Relaxed structures: Zn5S2Se2Te

Biaxial strain was applied to Zn5S2Se2Te in the (10-10) plane. Positive strain is tensile. Indices refer to the conventional cell of the ordered crystal (R3m). The atoms and the rest of the lattice relaxed, so that the only stress is the imposed one.

Zn5S2Se2Te (R3m), relaxed in PBE (VASP):
{"group": "R3m", "cell": {"a": 4.037, "c": 49.589}, "sites": [["S", "3a", 0, 0, 0.0811], ["S", "3a", 0, 0, 0.2186], ["Se", "3a", 0, 0, 0.6835], ["Se", "3a", 0, 0, 0.95], ["Te", "3a", 0, 0, 0.484], ["Zn", "3a", 0, 0, 0.1284], ["Zn", "3a", 0, 0, 0.2662], ["Zn", "3a", 0, 0, 0.5378], ["Zn", "3a", 0, 0, 0.7338], ["Zn", "3a", 0, 0, 0.9999]]}

Zn5S2Se2Te (R3m), +0.8% biaxial strain in the (10-10) plane, relaxed in PBE (VASP):
{"group": "Cm", "cell": {"a": 6.95, "b": 4.069, "c": 16.825, "beta": 97.99}, "sites": [["S", "2a", 0.0823, 0, 0.2438], ["S", "2a", 0.2187, 0, 0.6562], ["Se", "2a", 0.1803, 0.5, 0.0508], ["Se", "2a", 0.4482, 0.5, 0.8501], ["Te", "2a", 0.4879, 0, 0.452], ["Zn", "2a", 0.0385, 0.5, 0.613], ["Zn", "2a", 0.1299, 0, 0.3849], ["Zn", "2a", 0.2336, 0.5, 0.2011], ["Zn", "2a", 0.2659, 0, 0.7985], ["Zn", "2a", 0.4981, 0.5, 0.9996]]}

Zn5S2Se2Te (R3m), +1.6% biaxial strain in the (10-10) plane, relaxed in PBE (VASP):
{"group": "Cm", "cell": {"a": 6.91, "b": 4.101, "c": 16.957, "beta": 97.95}, "sites": [["S", "2a", 0.0831, 0, 0.2441], ["S", "2a", 0.2192, 0, 0.6564], ["Se", "2a", 0.1769, 0.5, 0.051], ["Se", "2a", 0.4468, 0.5, 0.8503], ["Te", "2a", 0.4914, 0, 0.452], ["Zn", "2a", 0.0398, 0.5, 0.6128], ["Zn", "2a", 0.131, 0, 0.3848], ["Zn", "2a", 0.2331, 0.5, 0.2009], ["Zn", "2a", 0.2658, 0, 0.7982], ["Zn", "2a", 0.4961, 0.5, 0.9994]]}

Zn5S2Se2Te (R3m), +2.4% biaxial strain in the (10-10) plane, relaxed in PBE (VASP):
{"group": "Cm", "cell": {"a": 6.87, "b": 4.134, "c": 17.089, "beta": 97.92}, "sites": [["S", "2a", 0.2801, 0.5, 0.3434], ["S", "2a", 0.4162, 0.5, 0.7556], ["Se", "2a", 0.0545, 0, 0.1496], ["Se", "2a", 0.3266, 0, 0.9488], ["Te", "2a", 0.005, 0.5, 0.5479], ["Zn", "2a", 0.0061, 0, 0.0008], ["Zn", "2a", 0.234, 0.5, 0.202], ["Zn", "2a", 0.2675, 0, 0.7993], ["Zn", "2a", 0.368, 0.5, 0.6153], ["Zn", "2a", 0.4587, 0, 0.3873]]}

Zn5S2Se2Te (R3m), +2.4% biaxial strain in the (10-10) plane, other dimensions held, relaxed in PBE (VASP):
{"group": "Cm", "cell": {"a": 6.992, "b": 4.134, "c": 17.086, "beta": 97.84}, "sites": [["S", "2a", 0.2807, 0.5, 0.3435], ["S", "2a", 0.4171, 0.5, 0.7556], ["Se", "2a", 0.0527, 0, 0.1499], ["Se", "2a", 0.3219, 0, 0.9491], ["Te", "2a", 0.0104, 0.5, 0.5484], ["Zn", "2a", 0.0032, 0, 0.0005], ["Zn", "2a", 0.2341, 0.5, 0.2017], ["Zn", "2a", 0.2663, 0, 0.7992], ["Zn", "2a", 0.3696, 0.5, 0.6149], ["Zn", "2a", 0.4608, 0, 0.3872]]}
